Ag9GaSn2 (P-3m1)

Ag9GaSn2 was modelled from Ni3Ga (Pm-3m) by replacing Ni by Ag, then replacing 66.7% of the Ga by Sn in an ordered pattern.

Our DFT code relaxed the cell in r2SCAN, with our DFT code's soft PAW datasets, plane waves to 500 eV, Gaussian smearing of 0.1 eV. A copy was also relaxed with PBEsol (our DFT code) and the machine-learned potential PET-MAD-S 1.6.

Computing times, on virtual CPUs of a shared Intel Xeon (Granite Rapids) server
Method | k-points | One run
r2SCAN (our DFT code) | 6×6×4 | 2.2 min on 1 CPU
PBEsol (our DFT code) | 6×6×4 | 1.9 min on 1 CPU
MS2 (VASP) | 6×6×4 | not given
PET-MAD-S 1.6 | n/a | under 1 s on 1 CPU
One run is the wall time to compute the 12-atom cell from scratch, at fixed geometry with those k-points, plus any analysis of its bands, orbitals and charges, which differs between methods.

The density of states is a broadened average over interpolated bands, and can be 20% or more from the value at the Fermi level itself.

{"space_group": "P-3m1 (No. 164)", "abc_angstrom": [5.932, 5.932, 7.196], "angles": [90, 90, 120], "sites": [["Ag", "3e", 0, 0.5, 0], ["Ag", "6i", 0.1643, 0.3285, 0.3274], ["Ga", "1a", 0, 0, 0], ["Sn", "2d", 0.6667, 0.3333, 0.3321]]}

Property | r2SCAN | PBEsol | PET-MAD-S 1.6
Formation energy (eV/atom) | 0.044 | −0.020 | 0.044
Volume per atom (Å³) | 18.27 | 17.64 | 18.40
Bulk modulus (GPa) | n/a | 102 | 72
Density of states within 0.4 eV of E_F (states/eV per atom) | 0.31 | 0.31 | n/a

It has no band gap in r2SCAN.

At 0 K, r2SCAN finds no imaginary vibration at the zone centre. In r2SCAN it is unstable against its elements.